Crystal record: LaCrPb (P63/mmc)

The starting structure is that of LaZnSn (P63/mmc), with Zn replaced by Cr, and Sn replaced by Pb.

VASP relaxed the atoms and the lattice in PBE, with PBE PAW potentials (Cr_pv, La, Pb_d), a 520 eV cutoff, Gaussian smearing of 0.1 eV and 6×6×2 k-points along the computed cell's own vectors. The spins are collinear and spin–orbit coupling is left out, so no moment has an orbital part. An atom's moment is the part within a sphere round it, so the atoms' moments needn't add up to the cell's. In a test, such moments on V to Ni lay typically 0.2 to 0.4 μB from measured ordered moments. In a test, a search of spin orders like the one below ended with antiparallel spins for three in four known antiferromagnets, and with parallel ones for seven in eight ferromagnets.

Computing times, on virtual CPUs of a shared server
Method | k-points | Work | Runs | Total CPU time
PBE (VASP) | 6×6×2 | 1 cell of 12 atoms, relaxed | 7 | 11 h
A total includes any relaxation, mostly from another method's geometry, and further runs for band edges, spin states, other properties or references, whose cells and meshes can differ.

A machine-learned potential finds that the relaxed structure, once disturbed, distorts and gains about 6 meV per atom or more. The PBE formation energy is against the pure elements, each relaxed by the same method, and has no fitted corrections. In a test on known compounds, such values lay typically 0.05 eV per atom from measured enthalpies, and over 0.18 in one case of ten. It doesn't show whether the crystal is stable against other compounds.

The crystal is hexagonal, P63/mmc (No. 194), with a = 4.948 Å, c = 15.504 Å. These and the sites are of the conventional cell, and the computed one has 12 atoms.

Element | Site | Position | Spin moment in PBE (μB)
Cr | 4f | 1/3, 2/3, 0.1260 | 3.72
La | 2b | 0, 0, 1/4 | −0.02
La | 2a | 0, 0, 0 | 0.06
Pb | 4f | 2/3, 1/3, 0.1203 | −0.08

Net spin moment of the 12-atom cell: PBE gives 16.49 μB
Formation energy: PBE gives −0.039 eV/atom
Volume: PBE gives 27.40 Å³ per atom

In PBE the state given has parallel spins, and no gap or one of under 0.1 eV. Its spins started with sizes of 3 μB on Cr. The crystal was first relaxed from a start with parallel spins, and two other patterns of signs were then tried at that geometry. The first state is the one given. The nearest other had antiparallel spins that cancel, and lay 23 meV per atom of Cr above it. An order that wasn't tried may lie lower. The relaxation kept the symmetry of the atoms and their starting spins. Any distortions of under 0.02 Å were then averaged out.